Cubic ScHfIrCu from first principles

The starting structure is a calculated one from the Alexandria database (agm001343197).

Our DFT code relaxed the cell in r2SCAN, with our DFT code's soft PAW datasets, plane waves to 500 eV, Gaussian smearing of 0.1 eV. That geometry also served for the hybrid HSE06 (our DFT code). A copy was also relaxed with PBEsol (our DFT code) and the machine-learned potential SevenNet-0.

Computing times, on virtual CPUs of a shared AMD EPYC server
Method | k-points | One run
r2SCAN (our DFT code) | 10×10×10 | 26 s on 1 CPU
r2SCAN (VASP) | 10×10×10 | not given
PBEsol (our DFT code) | 10×10×10 | 24 s on 1 CPU
r2SCAN+D3(BJ) (our DFT code) | 10×10×10 | 19 s on 1 CPU
HSE06 (our DFT code) | 10×10×10 | 75 s on 8 CPUs
SevenNet-0 | n/a | under 1 s on 1 CPU
One run is the wall time to compute the 4-atom cell from scratch, at fixed geometry with those k-points, plus any analysis of its bands, orbitals and charges, which differs between methods.

The Fermi velocity is from interpolated bands, which at times puts it 10 to 20% too low. HSE06 tends to make a metal's bands too wide and its moments too large, so a GGA is often nearer to measurement. The density of states is a broadened average over interpolated bands, and can be 20% or more from the value at the Fermi level itself.

The crystal is cubic, F-43m (No. 216), with a = 6.471 Å. Its sites are Sc 4a (0, 0, 0); Cu 4d (1/4, 1/4, 3/4); Hf 4b (0, 0, 1/2); Ir 4c (1/4, 1/4, 1/4).

At 0 K, PBEsol finds no imaginary vibration at the zone centre, though SevenNet-0 finds it unstable, with imaginary vibration in a supercell of 32 atoms (down to 32i cm⁻¹).

Property | Method and value
Formation energy (eV/atom) | r2SCAN gives −0.692, PBEsol gives −0.618, SevenNet-0 gives −0.665
Volume per atom (Å³) | r2SCAN gives 16.94, PBEsol gives 16.59, SevenNet-0 gives 17.22
Bulk modulus (GPa) | PBEsol gives 160, SevenNet-0 gives 147
Density of states at E_F (states/eV per atom) | r2SCAN gives 0.62, HSE06 gives 0.55, PBEsol gives 0.69
Shear modulus (GPa) | PBEsol gives 51, SevenNet-0 gives 16
Debye temperature from elasticity (K) | PBEsol gives 272, SevenNet-0 gives 157
Highest phonon at Γ (cm⁻¹) | PBEsol gives 239, SevenNet-0 gives 163
Mean Fermi velocity (10⁵ m/s) | r2SCAN gives 4.3, HSE06 gives 4.6, PBEsol gives 4.0

It has no band gap in r2SCAN. It has none in HSE06 either.